Relaxed structures: Ru3IrNiAl5

In Ru3IrNiAl5, one Ni atom in 4 was replaced by Cu or Pt. All runs used one cell of 40 atoms, in which the atoms and the lattice relaxed.

Cu substituting for Ni in Ru3IrNiAl5 (P4mm), 1 in 4, relaxed in r2SCAN:
{"group": "I4mm", "cell": {"a": 5.975, "c": 29.269}, "sites": [["Al", "8c", 0.2455, 0.2455, 0.1505], ["Al", "8c", 0.2456, 0.2456, 0.2492], ["Al", "8c", 0.2483, 0.2483, 0.552], ["Al", "8c", 0.2491, 0.2491, 0.8467], ["Al", "8c", 0.2499, 0.2499, 0.4515], ["Cu", "2a", 0, 0, 0.7001], ["Ir", "2a", 0, 0, 0.399], ["Ir", "2a", 0, 0, 0.8987], ["Ir", "4b", 0, 0.5, 0.3989], ["Ni", "2a", 0, 0, 0.2001], ["Ni", "4b", 0, 0.5, 0.2002], ["Ru", "2a", 0, 0, 0.0012], ["Ru", "2a", 0, 0, 0.1022], ["Ru", "2a", 0, 0, 0.2974], ["Ru", "2a", 0, 0, 0.5012], ["Ru", "2a", 0, 0, 0.605], ["Ru", "2a", 0, 0, 0.7951], ["Ru", "4b", 0, 0.5, 0.0011], ["Ru", "4b", 0, 0.5, 0.1035], ["Ru", "4b", 0, 0.5, 0.2964]]}

Cu substituting for Ni in Ru3IrNiAl5 (P4mm), 1 in 4, relaxed in PBEsol:
{"group": "I4mm", "cell": {"a": 5.963, "c": 29.226}, "sites": [["Al", "8c", 0.2455, 0.2455, 0.1506], ["Al", "8c", 0.2457, 0.2457, 0.2491], ["Al", "8c", 0.2482, 0.2482, 0.552], ["Al", "8c", 0.2491, 0.2491, 0.8468], ["Al", "8c", 0.25, 0.25, 0.4514], ["Cu", "2a", 0, 0, 0.7001], ["Ir", "2a", 0, 0, 0.399], ["Ir", "2a", 0, 0, 0.8988], ["Ir", "4b", 0, 0.5, 0.3989], ["Ni", "2a", 0, 0, 0.2001], ["Ni", "4b", 0, 0.5, 0.2001], ["Ru", "2a", 0, 0, 0.0013], ["Ru", "2a", 0, 0, 0.1021], ["Ru", "2a", 0, 0, 0.2975], ["Ru", "2a", 0, 0, 0.5011], ["Ru", "2a", 0, 0, 0.605], ["Ru", "2a", 0, 0, 0.7951], ["Ru", "4b", 0, 0.5, 0.0012], ["Ru", "4b", 0, 0.5, 0.1034], ["Ru", "4b", 0, 0.5, 0.2964]]}

Cu substituting for Ni in Ru3IrNiAl5 (P4mm), 1 in 4, relaxed in r2SCAN+rVV10:
{"group": "I4mm", "cell": {"a": 5.961, "c": 29.212}, "sites": [["Al", "8c", 0.2455, 0.2455, 0.1506], ["Al", "8c", 0.2457, 0.2457, 0.2491], ["Al", "8c", 0.2484, 0.2484, 0.552], ["Al", "8c", 0.2491, 0.2491, 0.8468], ["Al", "8c", 0.2499, 0.2499, 0.4515], ["Cu", "2a", 0, 0, 0.7001], ["Ir", "2a", 0, 0, 0.399], ["Ir", "2a", 0, 0, 0.8988], ["Ir", "4b", 0, 0.5, 0.3989], ["Ni", "2a", 0, 0, 0.2001], ["Ni", "4b", 0, 0.5, 0.2002], ["Ru", "2a", 0, 0, 0.0012], ["Ru", "2a", 0, 0, 0.1022], ["Ru", "2a", 0, 0, 0.2974], ["Ru", "2a", 0, 0, 0.5012], ["Ru", "2a", 0, 0, 0.605], ["Ru", "2a", 0, 0, 0.7951], ["Ru", "4b", 0, 0.5, 0.0011], ["Ru", "4b", 0, 0.5, 0.1035], ["Ru", "4b", 0, 0.5, 0.2964]]}

Cu substituting for Ni in Ru3IrNiAl5 (P4mm), 1 in 4, relaxed in HSE06:
{"group": "I4mm", "cell": {"a": 5.969, "c": 29.143}, "sites": [["Al", "8c", 0.245, 0.245, 0.1493], ["Al", "8c", 0.245, 0.245, 0.25], ["Al", "8c", 0.2484, 0.2484, 0.5517], ["Al", "8c", 0.2489, 0.2489, 0.8468], ["Al", "8c", 0.2499, 0.2499, 0.4523], ["Cu", "2a", 0, 0, 0.7001], ["Ir", "2a", 0, 0, 0.3991], ["Ir", "2a", 0, 0, 0.8988], ["Ir", "4b", 0, 0.5, 0.399], ["Ni", "2a", 0, 0, 0.2], ["Ni", "4b", 0, 0.5, 0.2001], ["Ru", "2a", 0, 0, 0.001], ["Ru", "2a", 0, 0, 0.1021], ["Ru", "2a", 0, 0, 0.2976], ["Ru", "2a", 0, 0, 0.5012], ["Ru", "2a", 0, 0, 0.6051], ["Ru", "2a", 0, 0, 0.795], ["Ru", "4b", 0, 0.5, 0.001], ["Ru", "4b", 0, 0.5, 0.1034], ["Ru", "4b", 0, 0.5, 0.2965]]}

Pt substituting for Ni in Ru3IrNiAl5 (P4mm), 1 in 4, relaxed in r2SCAN:
{"group": "I4mm", "cell": {"a": 5.97, "c": 29.459}, "sites": [["Al", "8c", 0.2462, 0.2462, 0.1499], ["Al", "8c", 0.2463, 0.2463, 0.2499], ["Al", "8c", 0.2494, 0.2494, 0.8473], ["Al", "8c", 0.2496, 0.2496, 0.5514], ["Al", "8c", 0.25, 0.25, 0.9515], ["Ir", "2a", 0, 0, 0.3991], ["Ir", "2a", 0, 0, 0.8993], ["Ir", "4b", 0, 0.5, 0.3992], ["Ni", "2a", 0, 0, 0.2002], ["Ni", "4b", 0, 0.5, 0.2001], ["Pt", "2a", 0, 0, 0.7], ["Ru", "2a", 0, 0, 0.001], ["Ru", "2a", 0, 0, 0.1022], ["Ru", "2a", 0, 0, 0.2977], ["Ru", "2a", 0, 0, 0.5008], ["Ru", "2a", 0, 0, 0.6022], ["Ru", "2a", 0, 0, 0.7977], ["Ru", "4b", 0, 0.5, 0.0009], ["Ru", "4b", 0, 0.5, 0.1028], ["Ru", "4b", 0, 0.5, 0.2971]]}

Pt substituting for Ni in Ru3IrNiAl5 (P4mm), 1 in 4, relaxed in PBEsol:
{"group": "I4mm", "cell": {"a": 5.959, "c": 29.41}, "sites": [["Al", "8c", 0.246, 0.246, 0.1501], ["Al", "8c", 0.2462, 0.2462, 0.2497], ["Al", "8c", 0.2494, 0.2494, 0.8474], ["Al", "8c", 0.2495, 0.2495, 0.5514], ["Al", "8c", 0.25, 0.25, 0.9514], ["Ir", "2a", 0, 0, 0.3991], ["Ir", "2a", 0, 0, 0.8993], ["Ir", "4b", 0, 0.5, 0.3992], ["Ni", "2a", 0, 0, 0.2001], ["Ni", "4b", 0, 0.5, 0.2001], ["Pt", "2a", 0, 0, 0.7], ["Ru", "2a", 0, 0, 0.001], ["Ru", "2a", 0, 0, 0.1021], ["Ru", "2a", 0, 0, 0.2978], ["Ru", "2a", 0, 0, 0.5008], ["Ru", "2a", 0, 0, 0.6022], ["Ru", "2a", 0, 0, 0.7976], ["Ru", "4b", 0, 0.5, 0.0009], ["Ru", "4b", 0, 0.5, 0.1027], ["Ru", "4b", 0, 0.5, 0.2971]]}

Pt substituting for Ni in Ru3IrNiAl5 (P4mm), 1 in 4, relaxed in r2SCAN+rVV10:
{"group": "I4mm", "cell": {"a": 5.957, "c": 29.399}, "sites": [["Al", "8c", 0.2461, 0.2461, 0.15], ["Al", "8c", 0.2462, 0.2462, 0.2498], ["Al", "8c", 0.2494, 0.2494, 0.8473], ["Al", "8c", 0.2495, 0.2495, 0.5515], ["Al", "8c", 0.25, 0.25, 0.9514], ["Ir", "2a", 0, 0, 0.3991], ["Ir", "2a", 0, 0, 0.8993], ["Ir", "4b", 0, 0.5, 0.3992], ["Ni", "2a", 0, 0, 0.2001], ["Ni", "4b", 0, 0.5, 0.2001], ["Pt", "2a", 0, 0, 0.7], ["Ru", "2a", 0, 0, 0.001], ["Ru", "2a", 0, 0, 0.1022], ["Ru", "2a", 0, 0, 0.2977], ["Ru", "2a", 0, 0, 0.5008], ["Ru", "2a", 0, 0, 0.6022], ["Ru", "2a", 0, 0, 0.7977], ["Ru", "4b", 0, 0.5, 0.0009], ["Ru", "4b", 0, 0.5, 0.1028], ["Ru", "4b", 0, 0.5, 0.2971]]}

Pt substituting for Ni in Ru3IrNiAl5 (P4mm), 1 in 4, relaxed in HSE06:
{"group": "I4mm", "cell": {"a": 5.961, "c": 29.334}, "sites": [["Al", "8c", 0.247, 0.247, 0.2508], ["Al", "8c", 0.2471, 0.2471, 0.1485], ["Al", "8c", 0.2496, 0.2496, 0.8473], ["Al", "8c", 0.2496, 0.2496, 0.5511], ["Al", "8c", 0.2499, 0.2499, 0.9523], ["Ir", "2a", 0, 0, 0.3991], ["Ir", "2a", 0, 0, 0.8994], ["Ir", "4b", 0, 0.5, 0.3992], ["Ni", "2a", 0, 0, 0.2001], ["Ni", "4b", 0, 0.5, 0.2001], ["Pt", "2a", 0, 0, 0.7], ["Ru", "2a", 0, 0, 0.0009], ["Ru", "2a", 0, 0, 0.1024], ["Ru", "2a", 0, 0, 0.2975], ["Ru", "2a", 0, 0, 0.5006], ["Ru", "2a", 0, 0, 0.602], ["Ru", "2a", 0, 0, 0.7979], ["Ru", "4b", 0, 0.5, 0.0008], ["Ru", "4b", 0, 0.5, 0.1027], ["Ru", "4b", 0, 0.5, 0.2972]]}
